Relaxed structures: ZrTa2Nb3N6

Hydrostatic pressure was applied to ZrTa2Nb3N6. The atoms and the lattice relaxed at each pressure.

ZrTa2Nb3N6 (C2/m), unstable to distortion according to a learned potential, relaxed in PBE (VASP) (doubtful: the cell's symmetry or starting geometry may have kept it from a lower structure):
{"group": "C2/m", "cell": {"a": 13.707, "b": 3.125, "c": 6.326, "beta": 102.53}, "sites": [["N", "4i", 0.0041, 0.5, 0.75], ["N", "4i", 0.1652, 0, 0.1032], ["N", "4i", 0.1728, 0, 0.5928], ["Nb", "2c", 0, 0, 0.5], ["Nb", "4i", 0.1731, 0.5, 0.853], ["Ta", "4i", 0.1597, 0.5, 0.3455], ["Zr", "2a", 0, 0, 0]]}

ZrTa2Nb3N6 (C2/m), at 4 GPa, relaxed in PBE (VASP):
{"group": "C2/m", "cell": {"a": 13.635, "b": 3.126, "c": 6.272, "beta": 102.8}, "sites": [["N", "4i", 0.0068, 0.5, 0.256], ["N", "4i", 0.1658, 0, 0.5689], ["N", "4i", 0.1695, 0, 0.0829], ["Nb", "2c", 0, 0, 0.5], ["Nb", "4i", 0.164, 0.5, 0.8234], ["Ta", "4i", 0.1708, 0.5, 0.3269], ["Zr", "2a", 0, 0, 0]]}

ZrTa2Nb3N6 (C2/m), at 8 GPa, relaxed in PBE (VASP):
{"group": "C2/m", "cell": {"a": 13.583, "b": 3.113, "c": 6.246, "beta": 102.81}, "sites": [["N", "4i", 0.0065, 0.5, 0.2559], ["N", "4i", 0.1659, 0, 0.5701], ["N", "4i", 0.1695, 0, 0.0832], ["Nb", "2c", 0, 0, 0.5], ["Nb", "4i", 0.164, 0.5, 0.8242], ["Ta", "4i", 0.1704, 0.5, 0.3275], ["Zr", "2a", 0, 0, 0]]}

ZrTa2Nb3N6 (C2/m), at 12 GPa, relaxed in PBE (VASP):
{"group": "C2/m", "cell": {"a": 13.531, "b": 3.102, "c": 6.22, "beta": 102.86}, "sites": [["N", "4i", 0.0064, 0.5, 0.256], ["N", "4i", 0.1659, 0, 0.5705], ["N", "4i", 0.1697, 0, 0.083], ["Nb", "2c", 0, 0, 0.5], ["Nb", "4i", 0.1638, 0.5, 0.8242], ["Ta", "4i", 0.1702, 0.5, 0.3274], ["Zr", "2a", 0, 0, 0]]}
